Relaxed structures: ZnSiN2

A uniaxial stress strained ZnSiN2 along [100]. Positive strain is tensile. Indices refer to the conventional cell of the ordered crystal (Pna21). The atoms and the rest of the lattice relaxed, so that the only stress is the imposed one.

ZnSiN2 (Pna21), relaxed in optB88-vdW (SIESTA):
{"group": "Pna2_1", "cell": {"a": 5.283, "b": 6.308, "c": 5.066}, "sites": [["N", "4a", 0.056, 0.6, 0.1469], ["N", "4a", 0.1064, 0.151, 0.0905], ["Si", "4a", 0.0734, 0.6249, 0.4939], ["Zn", "4a", 0.0838, 0.1238, 0.4947]]}

ZnSiN2 (Pna21), +0.5% uniaxial strain along [100], relaxed in r2SCAN (VASP):
{"group": "Pna2_1", "cell": {"a": 5.264, "b": 6.246, "c": 5.022}, "sites": [["N", "4a", 0.0556, 0.5988, 0.148], ["N", "4a", 0.109, 0.1522, 0.0889], ["Si", "4a", 0.0724, 0.6252, 0.4939], ["Zn", "4a", 0.0843, 0.1239, 0.4952]]}

ZnSiN2 (Pna21), +0.5% uniaxial strain along [100], relaxed in PBE (Quantum ESPRESSO):
{"group": "Pna2_1", "cell": {"a": 5.307, "b": 6.295, "c": 5.067}, "sites": [["N", "4a", 0.0555, 0.5988, 0.1483], ["N", "4a", 0.1092, 0.1522, 0.0889], ["Si", "4a", 0.0722, 0.6253, 0.494], ["Zn", "4a", 0.0847, 0.1244, 0.4947]]}

ZnSiN2 (Pna21), +0.5% uniaxial strain along [100], relaxed in optB88-vdW (SIESTA):
{"group": "Pna2_1", "cell": {"a": 5.309, "b": 6.296, "c": 5.063}, "sites": [["N", "4a", 0.0563, 0.6003, 0.1467], ["N", "4a", 0.1074, 0.151, 0.0904], ["Si", "4a", 0.0733, 0.6251, 0.494], ["Zn", "4a", 0.0846, 0.1234, 0.4949]]}

ZnSiN2 (Pna21), +1% uniaxial strain along [100], relaxed in r2SCAN (VASP):
{"group": "Pna2_1", "cell": {"a": 5.29, "b": 6.235, "c": 5.019}, "sites": [["N", "4a", 0.0559, 0.599, 0.1478], ["N", "4a", 0.1099, 0.1522, 0.0888], ["Si", "4a", 0.0724, 0.6254, 0.494], ["Zn", "4a", 0.0852, 0.1239, 0.4955]]}

ZnSiN2 (Pna21), +1% uniaxial strain along [100], relaxed in PBE (Quantum ESPRESSO):
{"group": "Pna2_1", "cell": {"a": 5.333, "b": 6.284, "c": 5.063}, "sites": [["N", "4a", 0.0558, 0.5989, 0.1481], ["N", "4a", 0.1102, 0.1522, 0.0888], ["Si", "4a", 0.0721, 0.6254, 0.4941], ["Zn", "4a", 0.0852, 0.1241, 0.495]]}

ZnSiN2 (Pna21), +1% uniaxial strain along [100], relaxed in optB88-vdW (SIESTA):
{"group": "Pna2_1", "cell": {"a": 5.336, "b": 6.284, "c": 5.06}, "sites": [["N", "4a", 0.0565, 0.6005, 0.1464], ["N", "4a", 0.1084, 0.151, 0.0902], ["Si", "4a", 0.0732, 0.6253, 0.4941], ["Zn", "4a", 0.0855, 0.1233, 0.4952]]}

ZnSiN2 (Pna21), +1.5% uniaxial strain along [100], relaxed in r2SCAN (VASP):
{"group": "Pna2_1", "cell": {"a": 5.316, "b": 6.224, "c": 5.016}, "sites": [["N", "4a", 0.0563, 0.5991, 0.1476], ["N", "4a", 0.1109, 0.1522, 0.0887], ["Si", "4a", 0.0722, 0.6256, 0.494], ["Zn", "4a", 0.0856, 0.1238, 0.4957]]}

ZnSiN2 (Pna21), +1.5% uniaxial strain along [100], relaxed in PBE (Quantum ESPRESSO):
{"group": "Pna2_1", "cell": {"a": 5.36, "b": 6.274, "c": 5.06}, "sites": [["N", "4a", 0.0561, 0.5991, 0.1479], ["N", "4a", 0.1112, 0.1523, 0.0887], ["Si", "4a", 0.0719, 0.6256, 0.4942], ["Zn", "4a", 0.0857, 0.1239, 0.4952]]}

ZnSiN2 (Pna21), +1.5% uniaxial strain along [100], relaxed in optB88-vdW (SIESTA):
{"group": "Pna2_1", "cell": {"a": 5.362, "b": 6.273, "c": 5.057}, "sites": [["N", "4a", 0.057, 0.6006, 0.1463], ["N", "4a", 0.1094, 0.151, 0.0901], ["Si", "4a", 0.073, 0.6254, 0.4942], ["Zn", "4a", 0.0859, 0.1232, 0.4954]]}

ZnSiN2 (Pna21), +1.5% uniaxial strain along [100], other dimensions held, relaxed in r2SCAN (VASP):
{"group": "Pna2_1", "cell": {"a": 5.316, "b": 6.258, "c": 5.025}, "sites": [["N", "4a", 0.0557, 0.5988, 0.1476], ["N", "4a", 0.1106, 0.1526, 0.0885], ["Si", "4a", 0.0721, 0.6255, 0.494], ["Zn", "4a", 0.0854, 0.1236, 0.4959]]}

ZnSiN2 (Pna21), +1.5% uniaxial strain along [100], other dimensions held, relaxed in PBE (Quantum ESPRESSO):
{"group": "Pna2_1", "cell": {"a": 5.36, "b": 6.305, "c": 5.07}, "sites": [["N", "4a", 0.0556, 0.5987, 0.148], ["N", "4a", 0.1109, 0.1526, 0.0884], ["Si", "4a", 0.0718, 0.6255, 0.4942], ["Zn", "4a", 0.0855, 0.1241, 0.4953]]}

ZnSiN2 (Pna21), +1.5% uniaxial strain along [100], other dimensions held, relaxed in optB88-vdW (SIESTA):
{"group": "Pna2_1", "cell": {"a": 5.362, "b": 6.307, "c": 5.066}, "sites": [["N", "4a", 0.0565, 0.6003, 0.1463], ["N", "4a", 0.1092, 0.1514, 0.0899], ["Si", "4a", 0.0728, 0.6254, 0.4942], ["Zn", "4a", 0.0854, 0.1234, 0.4956]]}
